Computed properties of LaFeGa5 (P4/mmm)

LaFeGa5 was modelled from LuCoGa5 (P4/mmm) by replacing Lu by La, then replacing Co by Fe.

The geometry is from r2SCAN (VASP, 450 eV cutoff) under symmetry constraints. Values from PBEsol (VASP) and the machine-learned potential PET-OMat-S follow a separate relaxation.

Computing times, on virtual CPUs of a shared Intel Xeon server
Method | k-points | One run
r2SCAN (VASP) | 8×8×5 | not given
r2SCAN (GPAW) | 8×8×5 | 1.7 min on 8 CPUs
PBEsol (VASP) | 8×8×5 | not given
LAK (VASP) | 8×8×5 | not given
PET-OMat-S | n/a | under 1 s on 1 CPU
One run is the wall time to compute the 7-atom cell from scratch, at fixed geometry with those k-points, plus any analysis of its bands, orbitals and charges, which differs between methods.

The properties listed below are for a state without spin. A further run found that under PBEsol a magnetic state lies lower, so the missing moment comes from the set-up and isn't that functional's prediction. Bulk LaFeGa5 was computed without spin, since parallel spins gain little or nothing in it. At its relaxed geometry under PBEsol, an antiparallel start keeps its moments and ends about 30 meV per magnetic atom lower, so the moment, gap and stability given are not the ground state's. The density of states is a broadened average over interpolated bands, and can be 20% or more from the value at the Fermi level itself.

Property | r2SCAN | PBEsol | PET-OMat-S
Formation energy (eV/atom) | −0.290 | −0.390 | −0.366
Volume per atom (Å³) | 18.59 | 18.15 | 19.09
Bulk modulus (GPa) | n/a | n/a | 73
Density of states at E_F (states/eV per atom) | 0.46 | 0.46 | n/a

It has no band gap in r2SCAN.

At 0 K, PET-OMat-S finds no imaginary vibration in a supercell of 28 atoms.

The crystal is tetragonal, P4/mmm (No. 123), with a = 4.307 Å, c = 7.017 Å. Its sites are Fe 1b (0, 0, 1/2); Ga 4i (0, 1/2, 0.322), 1c (1/2, 1/2, 0); La 1a (0, 0, 0).